Tetragonal Ag3CuCl4 from first principles

The starting structure is a calculated one from the Alexandria database (agm003556922).

Method
We optimised the atoms and lattice with plane-wave HSE06 in our DFT code, keeping the symmetry. We then ran PBEsol+U (VASP; U = 5.2 eV on Cu d) on the result. For comparison we relaxed it with r2SCAN (our DFT code).

Computing times, on virtual CPUs of a shared AMD EPYC server
Method | k-points | One run
HSE06 (our DFT code) | 4×4×4 | 72 s on 2 CPUs
r2SCAN (our DFT code) | 6×6×6 | 63 s on 1 CPU
PBEsol+U (VASP) | 6×6×6 | not given
r2SCAN+rVV10 (our DFT code) | 6×6×6 | 41 s on 1 CPU
DD-r2SCANH (our DFT code) | 4×4×4 | 1.7 min on 2 CPUs
One run is the wall time to compute the 8-atom cell from scratch, at fixed geometry with those k-points, plus any analysis of its bands, orbitals and charges, which differs between methods. One run of DD-r2SCANH (our DFT code) leaves out the run for its permittivity. Semilocal runs correct the energies, forces and stresses of HSE06 (our DFT code) for a coarse k-mesh, and a single run's time leaves them out.

Properties
Property | HSE06 | r2SCAN | PBEsol+U
Band gap (eV) | 2.18 | 0.75 | 1.07
Formation energy (eV/atom) | −0.621 | −0.584 | n/a
Volume per atom (Å³) | 25.59 | 24.65 | n/a
Harmonic-mean electron mass (m_e) | n/a | 0.283 | 0.275
Harmonic-mean hole mass (m_e) | n/a | 1.64 | 0.88

In HSE06 the gap is direct. The tight-binding model GFN1-xTB disagrees on the harmonic-mean electron mass, giving 0.807 m_e. The hybrid DD-r2SCANH in our DFT code disagrees on the band gap, giving 3.12 eV. TM in the program VASP has no result, as its cell changes shape by over a third as it relaxes.

Stability
At 0 K, HSE06 finds no imaginary vibration at the zone centre, though PBEsol in our DFT code finds a vibration that is very soft or unstable.

Structure
The crystal is tetragonal (I-42m). Its primitive cell in fractional coordinates:
a, b, c = 7.203, 7.203, 7.203 Å; α, β, γ = 131.6°, 131.6°, 70.86°
Cl 0.1527 0.6149 0
Cl 0.3851 0.3851 0.5378
Cl 0.6149 0.1527 0
Cl 0.8473 0.8473 0.4622
Cu 0.5 0.5 0
Ag 0 0 0
Ag 0.25 0.75 0.5
Ag 0.75 0.25 0.5

Cu has 4 Cl at 2.36 Å; Ag has 4 Cl at 2.62 to 2.63 Å.